Hexagonal Li9Tb2Co3As7 from first principles

The starting structure is that of Ce2Cu9Mn3As7 (P-6), with Ce replaced by Tb, Mn replaced by Co, and Cu replaced by Li.

VASP relaxed the atoms and the lattice in PBE, with PBE PAW potentials (Li_sv, Co, As, Tb_3), a 520 eV cutoff, Gaussian smearing of 0.1 eV and 3×3×7 k-points along the computed cell's own vectors. The spins are collinear and spin–orbit coupling is left out, so no moment has an orbital part. An atom's moment is the part within a sphere round it, so the atoms' moments needn't add up to the cell's. In a test, such moments on V to Ni lay typically 0.2 to 0.4 μB from measured ordered moments. In a test, a search of spin orders like the one below ended with antiparallel spins for three in four known antiferromagnets, and with parallel ones for seven in eight ferromagnets.

Computing times, on virtual CPUs of a shared server
Method | k-points | Work | Runs | Total CPU time
PBE (VASP) | 3×3×7 | 1 cell of 21 atoms, relaxed | 4 | 71 min
A total includes any relaxation, mostly from another method's geometry, and further runs for band edges, spin states, other properties or references, whose cells and meshes can differ.

The 4f electrons of Tb are frozen in the core, as in Tb³⁺, so no computed moment includes theirs. By Hund's rules the free ion has 9 μB, from spin and orbit together, and a crystal's field can lower that. The PBE formation energy is against the pure elements, each relaxed by the same method, and has no fitted corrections. In a test on known compounds, such values lay typically 0.05 eV per atom from measured enthalpies, and over 0.18 in one case of ten. It doesn't show whether the crystal is stable against other compounds.

The crystal is hexagonal (P-6). Its 21-atom cell in JSON:
{"lattice_angstrom": [[9.8545, 0.0, 0.0], [-4.9273, 8.5343, 0.0], [0.0, 0.0, 3.8422]], "species": ["Li", "Li", "Li", "Li", "Li", "Li", "Li", "Li", "Li", "Co", "Co", "Co", "As", "As", "As", "As", "As", "As", "As", "Tb", "Tb"], "fractional": [[0.7432, 0.6289, 0.0], [0.3711, 0.1144, 0.0], [0.8856, 0.2568, 0.0], [0.2043, 0.3832, 0.0], [0.6168, 0.8211, 0.0], [0.1789, 0.7957, 0.0], [0.2965, 0.2647, 0.5], [0.7353, 0.0318, 0.5], [0.9682, 0.7035, 0.5], [0.4614, 0.6023, 0.5], [0.3977, 0.8591, 0.5], [0.1409, 0.5386, 0.5], [0.4746, 0.4152, 0.0], [0.5848, 0.0594, 0.0], [0.9406, 0.5254, 0.0], [0.0313, 0.2433, 0.5], [0.7567, 0.788, 0.5], [0.212, 0.9687, 0.5], [0.3333, 0.6667, 0.0], [0.0, 0.0, 0.0], [0.6667, 0.3333, 0.5]]}

Spin moments in μB, without the 4f electrons of Tb, in the same order of atoms:
PBE: 0.00 0.00 0.00 0.00 0.00 0.00 0.00 0.00 0.00 0.96 0.96 0.96 0.02 0.02 0.02 0.00 0.00 0.00 −0.06 0.03 0.08

Net spin moment of the 21-atom cell, without the 4f electrons of Tb: PBE gives 2.92 μB
Formation energy: PBE gives −0.561 eV/atom
Volume: PBE gives 15.39 Å³ per atom

In PBE the state given has parallel spins, and no gap or one of under 0.1 eV. Its spins started with sizes of 2.5 μB on Co. The crystal was first relaxed from a start with parallel spins, and one other pattern of signs was then tried at that geometry. The first state is the one given. The other had antiparallel spins that don't cancel, with a net moment of 1.44 μB for this cell, and lay 5 meV per atom of Co above it. So small a difference leaves the true order open. The relaxation kept the symmetry of the atoms and their starting spins. Any distortions of under 0.02 Å were then averaged out.